Cu5Sn2 (P4/mmm)

Cu5Sn2 was built from Pt5Sn2 (P4/mmm) by replacing Pt by Cu.

Structure relaxed by r2SCAN in our DFT code. Relaxed separately: PBEsol (our DFT code) and the machine-learned potential MACE-MPA-0.

Computing times, on virtual CPUs of a shared AMD EPYC server
Method | k-points | One run
r2SCAN (our DFT code) | 10×10×5 | 64 s on 1 CPU
r2SCAN (GPAW) | 10×10×5 | not given
PBEsol (our DFT code) | 10×10×5 | 42 s on 1 CPU
OFR2 (VASP) | 10×10×5 | not given
HSE06 (our DFT code) | 8×8×4 | 64 s on 4 CPUs
MACE-MPA-0 | n/a | under 1 s on 1 CPU
One run is the wall time to compute the 7-atom cell from scratch, at fixed geometry with those k-points, plus any analysis of its bands, orbitals and charges, which differs between methods.

The density of states is a broadened average over interpolated bands, and can be 20% or more from the value at the Fermi level itself.

The crystal is tetragonal (P4/mmm). Its primitive cell in JSON:
{"lattice_angstrom": [[3.7859, 0.0, 0.0], [0.0, 3.7859, 0.0], [0.0, 0.0, 7.5804]], "species": ["Sn", "Sn", "Cu", "Cu", "Cu", "Cu", "Cu"], "fractional": [[0.0, 0.0, 0.5], [0.5, 0.5, 0.0], [0.0, 0.0, 0.0], [0.0, 0.5, 0.2512], [0.0, 0.5, 0.7488], [0.5, 0.0, 0.2512], [0.5, 0.0, 0.7488]]}

Property | Method and value
Formation energy (eV/atom) | r2SCAN gives 0.132, PBEsol gives 0.092, MACE-MPA-0 gives 0.088
Volume per atom (Å³) | r2SCAN gives 15.52, PBEsol gives 15.26, MACE-MPA-0 gives 16.04
Bulk modulus (GPa) | MACE-MPA-0 gives 96
Density of states at E_F (states/eV per atom) | r2SCAN gives 0.30, PBEsol gives 0.31
Highest phonon at Γ (cm⁻¹) | PBEsol gives 211, MACE-MPA-0 gives 194

It has no band gap in r2SCAN, and the states at the Fermi level are mainly Sn p and Cu d. It has none in HSE06 either.

At 0 K, MACE-MPA-0 finds no imaginary vibration in a supercell of 28 atoms. In r2SCAN it is unstable against its elements.